Relaxed structures: Al5As4Sb

A uniaxial stress strained Al5As4Sb along [0001]. Positive strain is tensile. Indices refer to the conventional cell of the ordered crystal (R3m). The atoms and the rest of the lattice relaxed, so that the only stress is the imposed one.

Al5As4Sb (R3m), -0.8% uniaxial strain along [0001], relaxed in PBEsol (VASP):
{"group": "R3m", "cell": {"a": 4.092, "c": 49.703}, "sites": [["Al", "3a", 0, 0, 0.0037], ["Al", "3a", 0, 0, 0.1983], ["Al", "3a", 0, 0, 0.4019], ["Al", "3a", 0, 0, 0.5963], ["Al", "3a", 0, 0, 0.8001], ["As", "3a", 0, 0, 0.1489], ["As", "3a", 0, 0, 0.3525], ["As", "3a", 0, 0, 0.547], ["As", "3a", 0, 0, 0.7507], ["Sb", "3a", 0, 0, 0.9505]]}

Al5As4Sb (R3m), +0.8% uniaxial strain along [0001], relaxed in PBEsol (VASP):
{"group": "R3m", "cell": {"a": 4.078, "c": 50.505}, "sites": [["Al", "3a", 0, 0, 0.2001], ["Al", "3a", 0, 0, 0.4038], ["Al", "3a", 0, 0, 0.5983], ["Al", "3a", 0, 0, 0.8019], ["Al", "3a", 0, 0, 0.9965], ["As", "3a", 0, 0, 0.2491], ["As", "3a", 0, 0, 0.4527], ["As", "3a", 0, 0, 0.6473], ["As", "3a", 0, 0, 0.8509], ["Sb", "3a", 0, 0, 0.0493]]}

Al5As4Sb (R3m), +1.6% uniaxial strain along [0001], relaxed in PBEsol (VASP):
{"group": "R3m", "cell": {"a": 4.071, "c": 50.906}, "sites": [["Al", "3a", 0, 0, 0.2002], ["Al", "3a", 0, 0, 0.4039], ["Al", "3a", 0, 0, 0.5984], ["Al", "3a", 0, 0, 0.802], ["Al", "3a", 0, 0, 0.9966], ["As", "3a", 0, 0, 0.249], ["As", "3a", 0, 0, 0.4526], ["As", "3a", 0, 0, 0.6472], ["As", "3a", 0, 0, 0.8508], ["Sb", "3a", 0, 0, 0.0493]]}

Al5As4Sb (R3m), +1.6% uniaxial strain along [0001], other dimensions held, relaxed in PBEsol (VASP):
{"group": "R3m", "cell": {"a": 4.085, "c": 50.906}, "sites": [["Al", "3a", 0, 0, 0.0034], ["Al", "3a", 0, 0, 0.1981], ["Al", "3a", 0, 0, 0.4016], ["Al", "3a", 0, 0, 0.5961], ["Al", "3a", 0, 0, 0.7998], ["As", "3a", 0, 0, 0.1492], ["As", "3a", 0, 0, 0.3527], ["As", "3a", 0, 0, 0.5474], ["As", "3a", 0, 0, 0.751], ["Sb", "3a", 0, 0, 0.9507]]}
